Relaxed structures: PtPd3Ni4

Films of PtPd3Ni4 with (100) faces were cut to different thicknesses. Each has the bulk's composition, and bare surfaces. Indices refer to the conventional cell of the ordered crystal (I4/mmm). On the tetragonal axes of the simpler crystal in which Pd and Pt aren't told apart, (100) is of the type {110}. The in-plane lattice was held at the bulk's, and all atoms relaxed.

The (100) surface of PtPd3Ni4 (I4/mmm), 3.8 Å film, spin-polarized, relaxed in r2SCAN:
16
Lattice="14.2286 0 0 0 3.8165 0 0 0 14.886" pbc="T T F"
Pd 7.114 1.908 6.189
Pd 3.483 1.908 6.44
Pd 10.745 1.908 6.44
Ni 5.263 0 6.485
Ni 8.966 0 6.485
Ni 1.685 0 6.796
Ni 12.544 0 6.796
Pt 0 1.908 6.764
Pt 7.114 0 8.122
Ni 5.43 1.908 8.09
Ni 8.799 1.908 8.09
Pd 3.631 0 8.446
Pd 10.597 0 8.446
Ni 1.852 1.908 8.401
Ni 12.377 1.908 8.401
Pd 0 0 8.697

The (100) surface of PtPd3Ni4 (I4/mmm), 3.8 Å film, spin-polarized, relaxed in PBEsol:
16
Lattice="14.2446 0 0 0 3.7721 0 0 0 14.886" pbc="T T F"
Pd 7.122 1.886 6.207
Ni 5.264 0 6.522
Ni 8.981 0 6.522
Pd 3.481 1.886 6.463
Pd 10.764 1.886 6.463
Pt 0 1.886 6.746
Ni 1.706 0 6.817
Ni 12.539 0 6.817
Pt 7.122 0 8.14
Ni 5.416 1.886 8.069
Ni 8.828 1.886 8.069
Pd 3.642 0 8.423
Pd 10.603 0 8.423
Ni 1.858 1.886 8.364
Ni 12.386 1.886 8.364
Pd 0 0 8.679

The (100) surface of PtPd3Ni4 (I4/mmm), 5.7 Å film, spin-polarized, relaxed in r2SCAN:
24
Lattice="14.2286 0 0 0 3.8165 0 0 0 16.772" pbc="T T F"
Pd 3.535 1.908 6.447
Pd 10.694 1.908 6.447
Ni 1.731 0 6.473
Ni 12.498 0 6.473
Pt 0 1.908 6.507
Pd 7.114 1.908 6.473
Ni 5.313 0 6.585
Ni 8.916 0 6.585
Pd 0 0 8.386
Pd 3.485 0 8.386
Pt 7.114 0 8.386
Pd 10.744 0 8.386
Ni 1.772 1.908 8.386
Ni 5.307 1.908 8.386
Ni 8.922 1.908 8.386
Ni 12.457 1.908 8.386
Ni 5.313 0 10.187
Ni 8.916 0 10.187
Ni 1.731 0 10.299
Ni 12.498 0 10.299
Pt 0 1.908 10.265
Pd 3.535 1.908 10.325
Pd 7.114 1.908 10.299
Pd 10.694 1.908 10.325

The (100) surface of PtPd3Ni4 (I4/mmm), 5.7 Å film, spin-polarized, relaxed in PBEsol:
24
Lattice="14.2446 0 0 0 3.7721 0 0 0 16.772" pbc="T T F"
Pt 0 1.886 6.503
Pd 3.532 1.886 6.477
Pd 7.122 1.886 6.493
Pd 10.713 1.886 6.477
Ni 1.723 0 6.576
Ni 12.522 0 6.576
Ni 5.312 0 6.684
Ni 8.933 0 6.684
Pd 0 0 8.386
Pd 3.487 0 8.386
Pt 7.122 0 8.386
Pd 10.757 0 8.386
Ni 1.766 1.886 8.386
Ni 5.31 1.886 8.386
Ni 8.934 1.886 8.386
Ni 12.478 1.886 8.386
Ni 5.312 0 10.088
Ni 8.933 0 10.088
Ni 1.723 0 10.196
Ni 12.522 0 10.196
Pt 0 1.886 10.269
Pd 3.532 1.886 10.295
Pd 7.122 1.886 10.279
Pd 10.713 1.886 10.295

The (100) surface of PtPd3Ni4 (I4/mmm), 7.5 Å film, spin-polarized, relaxed in r2SCAN:
32
Lattice="14.2286 0 0 0 3.8165 0 0 0 18.658" pbc="T T F"
Pd 7.114 1.908 6.342
Pd 3.456 1.908 6.435
Pd 10.773 1.908 6.435
Ni 1.68 0 6.573
Ni 5.261 0 6.556
Ni 8.967 0 6.556
Ni 12.548 0 6.573
Pt 0 1.908 6.585
Pt 7.114 0 8.223
Ni 5.314 1.908 8.251
Ni 8.914 1.908 8.251
Pd 3.493 0 8.393
Pd 10.736 0 8.393
Ni 1.762 1.908 8.443
Ni 12.466 1.908 8.443
Pd 0 0 8.489
Ni 5.352 0 10.215
Ni 8.877 0 10.215
Pd 7.114 1.908 10.169
Pd 3.621 1.908 10.265
Pd 10.607 1.908 10.265
Ni 1.8 0 10.407
Ni 12.429 0 10.407
Pt 0 1.908 10.435
Pt 7.114 0 12.073
Ni 1.853 1.908 12.102
Ni 5.434 1.908 12.085
Ni 8.795 1.908 12.085
Ni 12.375 1.908 12.102
Pd 3.659 0 12.223
Pd 10.57 0 12.223
Pd 0 0 12.316

The (100) surface of PtPd3Ni4 (I4/mmm), 7.5 Å film, spin-polarized, relaxed in PBEsol:
32
Lattice="14.2446 0 0 0 3.7721 0 0 0 18.658" pbc="T T F"
Pd 7.122 1.886 6.393
Pd 3.481 1.886 6.469
Pd 10.764 1.886 6.469
Ni 5.283 0 6.621
Ni 8.962 0 6.621
Pt 0 1.886 6.581
Ni 1.698 0 6.651
Ni 12.546 0 6.651
Pt 7.122 0 8.287
Ni 5.322 1.886 8.29
Ni 8.922 1.886 8.29
Pd 3.519 0 8.39
Pd 10.726 0 8.39
Ni 1.767 1.886 8.435
Ni 12.477 1.886 8.435
Pd 0 0 8.501
Ni 5.355 0 10.223
Ni 8.889 0 10.223
Pd 7.122 1.886 10.157
Pd 3.604 1.886 10.268
Pd 10.641 1.886 10.268
Ni 1.8 0 10.368
Ni 12.445 0 10.368
Pt 0 1.886 10.371
Ni 1.839 1.886 12.037
Ni 5.424 1.886 12.007
Ni 8.821 1.886 12.007
Ni 12.405 1.886 12.037
Pt 7.122 0 12.077
Pd 3.641 0 12.189
Pd 10.603 0 12.189
Pd 0 0 12.265

The (100) surface of PtPd3Ni4 (I4/mmm), 9.4 Å film, spin-polarized, relaxed in r2SCAN:
40
Lattice="14.2286 0 0 0 3.8165 0 0 0 20.5441" pbc="T T F"
Pd 3.569 1.908 6.415
Pd 7.114 1.908 6.384
Pd 10.66 1.908 6.415
Ni 1.727 0 6.541
Ni 12.501 0 6.541
Pt 0 1.908 6.483
Ni 5.321 0 6.599
Ni 8.908 0 6.599
Ni 5.329 1.908 8.306
Ni 8.899 1.908 8.306
Pd 0 0 8.363
Pd 3.552 0 8.358
Pt 7.114 0 8.368
Pd 10.677 0 8.358
Ni 1.785 1.908 8.353
Ni 12.444 1.908 8.353
Ni 1.785 0 10.272
Ni 5.345 0 10.272
Ni 8.884 0 10.272
Ni 12.444 0 10.272
Pt 0 1.908 10.272
Pd 3.556 1.908 10.272
Pd 7.114 1.908 10.272
Pd 10.673 1.908 10.272
Pd 0 0 12.181
Pd 3.552 0 12.186
Pt 7.114 0 12.176
Pd 10.677 0 12.186
Ni 1.785 1.908 12.191
Ni 5.329 1.908 12.238
Ni 8.899 1.908 12.238
Ni 12.444 1.908 12.191
Ni 5.321 0 13.945
Ni 8.908 0 13.945
Ni 1.727 0 14.003
Ni 12.501 0 14.003
Pt 0 1.908 14.061
Pd 3.569 1.908 14.129
Pd 10.66 1.908 14.129
Pd 7.114 1.908 14.16

The (100) surface of PtPd3Ni4 (I4/mmm), 9.4 Å film, spin-polarized, relaxed in PBEsol:
40
Lattice="14.2446 0 0 0 3.7721 0 0 0 20.5441" pbc="T T F"
Pt 0 1.886 6.519
Pd 3.543 1.886 6.461
Pd 7.122 1.886 6.455
Pd 10.702 1.886 6.461
Ni 1.737 0 6.612
Ni 12.508 0 6.612
Ni 5.328 0 6.659
Ni 8.916 0 6.659
Ni 5.336 1.886 8.347
Ni 8.909 1.886 8.347
Pd 0 0 8.413
Pd 3.541 0 8.384
Pt 7.122 0 8.381
Pd 10.704 0 8.384
Ni 1.784 1.886 8.364
Ni 12.461 1.886 8.364
Ni 1.785 0 10.272
Ni 5.343 0 10.272
Ni 8.902 0 10.272
Ni 12.459 0 10.272
Pt 0 1.886 10.272
Pd 3.57 1.886 10.272
Pd 7.122 1.886 10.272
Pd 10.675 1.886 10.272
Pd 0 0 12.131
Pd 3.541 0 12.16
Pt 7.122 0 12.163
Pd 10.704 0 12.16
Ni 1.784 1.886 12.18
Ni 5.336 1.886 12.197
Ni 8.909 1.886 12.197
Ni 12.461 1.886 12.18
Ni 1.737 0 13.932
Ni 5.328 0 13.885
Ni 8.916 0 13.885
Ni 12.508 0 13.932
Pt 0 1.886 14.025
Pd 3.543 1.886 14.083
Pd 7.122 1.886 14.089
Pd 10.702 1.886 14.083
